Relaxed structures: HfZr3O8

Hydrostatic pressure was applied to HfZr3O8. The atoms and the lattice relaxed at each pressure.

HfZr3O8 (R-3m), unstable to distortion according to a learned potential, relaxed in PBE (Quantum ESPRESSO):
{"group": "R-3m", "cell": {"a": 3.613, "c": 35.41}, "sites": [["Hf", "3b", 0, 0, 0.5], ["O", "6c", 0, 0, 0.0627], ["O", "6c", 0, 0, 0.1872], ["O", "6c", 0, 0, 0.3124], ["O", "6c", 0, 0, 0.4379], ["Zr", "3a", 0, 0, 0], ["Zr", "6c", 0, 0, 0.2498]]}

HfZr3O8 (R-3m), at 2.5 GPa, relaxed in PBE (Quantum ESPRESSO):
{"group": "R-3m", "cell": {"a": 3.601, "c": 35.29}, "sites": [["Hf", "3b", 0, 0, 0.5], ["O", "6c", 0, 0, 0.0627], ["O", "6c", 0, 0, 0.1872], ["O", "6c", 0, 0, 0.3124], ["O", "6c", 0, 0, 0.4379], ["Zr", "3a", 0, 0, 0], ["Zr", "6c", 0, 0, 0.2498]]}

HfZr3O8 (R-3m), at 5 GPa, relaxed in PBE (Quantum ESPRESSO):
{"group": "R-3m", "cell": {"a": 3.589, "c": 35.174}, "sites": [["Hf", "3b", 0, 0, 0.5], ["O", "6c", 0, 0, 0.0626], ["O", "6c", 0, 0, 0.1872], ["O", "6c", 0, 0, 0.3124], ["O", "6c", 0, 0, 0.4379], ["Zr", "3a", 0, 0, 0], ["Zr", "6c", 0, 0, 0.2498]]}

HfZr3O8 (R-3m), at 7.5 GPa, relaxed in PBE (Quantum ESPRESSO):
{"group": "R-3m", "cell": {"a": 3.578, "c": 35.064}, "sites": [["Hf", "3b", 0, 0, 0.5], ["O", "6c", 0, 0, 0.0626], ["O", "6c", 0, 0, 0.1872], ["O", "6c", 0, 0, 0.3124], ["O", "6c", 0, 0, 0.4379], ["Zr", "3a", 0, 0, 0], ["Zr", "6c", 0, 0, 0.2498]]}
